Relaxed structures: MoReS2Te2

In MoReS2Te2, every Mo atom was replaced by Ta or W. Each began in the structure of MoReS2Te2, and the atoms and the lattice relaxed within its symmetry.

TaReS2Te2 (P-6m2), unstable to distortion according to a learned potential, relaxed in PBE+D3(BJ) (VASP):
{"group": "P-6m2", "cell": {"a": 3.373, "c": 12.826}, "sites": [["Re", "1c", "1/3", "2/3", 0], ["S", "2g", 0, 0, 0.1109], ["Ta", "1b", 0, 0, 0.5], ["Te", "2h", "1/3", "2/3", 0.3449]]}
